Li4Cl3Br (P4/mmm)

This crystal was built from Ag4Cl3Br (P4/mmm; itself made from AgCl by substitution) by replacing Ag by Li.

How was it computed?
The geometry is from PBEsol (VASP, 520 eV cutoff) under symmetry constraints. Values from the machine-learned potential SevenNet-0 follow a separate relaxation.

Computing times, on virtual CPUs of a shared server
Method | k-points | One run
PBEsol (VASP) | 12×12×3 | 1.8 min on 1 CPU
SevenNet-0 | n/a | under 1 s on 1 CPU
One run is the wall time to compute the 8-atom cell from scratch, at fixed geometry with those k-points, plus any analysis of its bands, orbitals and charges, which differs between methods.

A machine-learned potential finds that this structure, once disturbed, distorts and gains at least 277 meV per atom. The formation energy's elemental references include the Br2 molecule.

Where are the atoms?
The crystal is tetragonal (P4/mmm). Its primitive cell in JSON:
{"lattice_angstrom": [[3.2946, 0.0, 0.0], [0.0, 3.2946, 0.0], [0.0, 0.0, 13.1564]], "species": ["Cl", "Cl", "Cl", "Br", "Li", "Li", "Li", "Li"], "fractional": [[0.5, 0.5, 0.7459], [0.5, 0.5, 0.2541], [0.5, 0.5, 0.5], [0.5, 0.5, 0.0], [0.0, 0.0, 0.623], [0.0, 0.0, 0.869], [0.0, 0.0, 0.131], [0.0, 0.0, 0.377]]}

What does the calculation predict?
Property | PBEsol | SevenNet-0
Band gap (eV) | 3.27 | n/a
Formation energy (eV/atom) | −1.548 | −1.552
Volume per atom (Å³) | 17.85 | 18.16
Harmonic-mean electron mass (m_e) | 0.423 | n/a
Harmonic-mean hole mass (m_e) | 0.66 | n/a

In PBEsol the gap is indirect; the valence edge is mainly Br p; the conduction edge is mainly Cl s and Li s.

What is known of its stability?
At 0 K, SevenNet-0 finds it unstable, with imaginary vibration at the zone centre (down to 168i cm⁻¹).